Relaxed structures: Hf2TiN3

Films of Hf2TiN3 with (110) faces were cut to different thicknesses. Each has the bulk's composition, and bare surfaces. Indices refer to the conventional cell of the ordered crystal (I4/mmm). On the cubic axes of the simpler crystal in which Ti and Hf aren't told apart, (110) is of the type {100}. The in-plane lattice was held at the bulk's, and all atoms relaxed.

The (110) surface of Hf2TiN3 (I4/mmm), 4.5 Å film, relaxed in PBE (VASP):
12
Lattice="4.4562 0 0 -2.2281 6.7176 0 0 0 15.2281" pbc="T T F"
N 2.228 0 6.381
N 0 2.235 6.514
N 2.228 4.483 6.514
Hf 2.228 2.153 6.553
Hf 0 4.565 6.553
Ti 0 0 6.679
Ti 2.228 0 8.549
Hf 0 2.153 8.675
N 2.228 2.235 8.714
N 0 4.483 8.714
Hf 2.228 4.565 8.675
N 0 0 8.848

The (110) surface of Hf2TiN3 (I4/mmm), 6.7 Å film, relaxed in PBE (VASP):
18
Lattice="4.4562 0 0 -2.2281 6.7176 0 0 0 17.4562" pbc="T T F"
N 2.228 0 6.439
N 0 2.228 6.415
N 2.228 4.489 6.415
Hf 2.228 2.164 6.598
Hf 0 4.553 6.598
Ti 0 0 6.717
N 0 0 8.728
Ti 2.228 0 8.728
Hf 0 2.168 8.728
N 2.228 2.244 8.728
N 0 4.473 8.728
Hf 2.228 4.55 8.728
Ti 0 0 10.739
Hf 2.228 2.164 10.858
Hf 0 4.553 10.858
N 2.228 0 11.017
N 0 2.228 11.041
N 2.228 4.489 11.041

The (110) surface of Hf2TiN3 (I4/mmm), 8.9 Å film, relaxed in PBE (VASP):
24
Lattice="4.4562 0 0 -2.2281 6.7176 0 0 0 19.6843" pbc="T T F"
N 0 2.226 6.449
N 2.228 4.492 6.449
N 2.228 0 6.474
Hf 2.228 2.169 6.575
Hf 0 4.548 6.575
Ti 0 0 6.701
Ti 2.228 0 8.728
Hf 0 2.149 8.747
N 2.228 2.244 8.682
N 0 4.474 8.682
Hf 2.228 4.568 8.747
N 0 0 8.78
N 2.228 0 10.904
Hf 2.228 2.149 10.937
Hf 0 4.568 10.937
Ti 0 0 10.956
N 0 2.244 11.003
N 2.228 4.474 11.003
Ti 2.228 0 12.983
Hf 0 2.169 13.109
Hf 2.228 4.548 13.109
N 0 0 13.21
N 2.228 2.226 13.236
N 0 4.492 13.236
